Crystal record: Fe3Co2Cu7 (P-4m2)

Fe3Co2Cu7 was derived from Fe3Co2Ni7 (P-4m2; itself made from Ni3Fe by substitution) by replacing Ni by Cu.

We optimised the atoms and lattice with plane-wave PBEsol in VASP, keeping the symmetry. For comparison we relaxed it with the machine-learned potential MACE-MPA-0.

Computing times, on virtual CPUs of a shared server
Method | k-points | One run
PBEsol (VASP) | 10×10×3 | 2 min on 12 CPUs
MACE-MPA-0 | n/a | under 1 s on 1 CPU
One run is the wall time to compute the 12-atom cell from scratch, at fixed geometry with those k-points, plus any analysis of its bands, orbitals and charges, which differs between methods.

The density of states is a broadened average over interpolated bands, and can be 20% or more from the value at the Fermi level itself. The spins were started parallel, and another order may lie lower.

The crystal is tetragonal (P-4m2). Its primitive cell in POSCAR format:
Fe3Co2Cu7
1.0
-3.5838 0 0
0 -3.5838 0
0 0 10.5015
Fe Co Cu
3 2 7
Direct
0 0 0
0 0 0.6746
0 0 0.3254
0.5 0 0.8325
0 0.5 0.1675
0 0.5 0.8358
0.5 0.5 0
0.5 0 0.4998
0 0.5 0.5002
0.5 0.5 0.6681
0.5 0 0.1642
0.5 0.5 0.3319

At 0 K, MACE-MPA-0 finds no imaginary vibration in a supercell of 48 atoms. In PBEsol it is unstable against its elements.

Formation energy (eV/atom): PBEsol gives 0.171, MACE-MPA-0 gives 0.148
Spin moment per atom (μB): PBEsol gives 0.95
Volume per atom (Å³): PBEsol gives 11.24, MACE-MPA-0 gives 11.94
Bulk modulus (GPa): MACE-MPA-0 gives 146
Density of states within 0.4 eV of E_F (states/eV per atom): PBEsol gives 0.89

It has no band gap in PBEsol, and the states at the Fermi level are mainly Fe d and Cu d.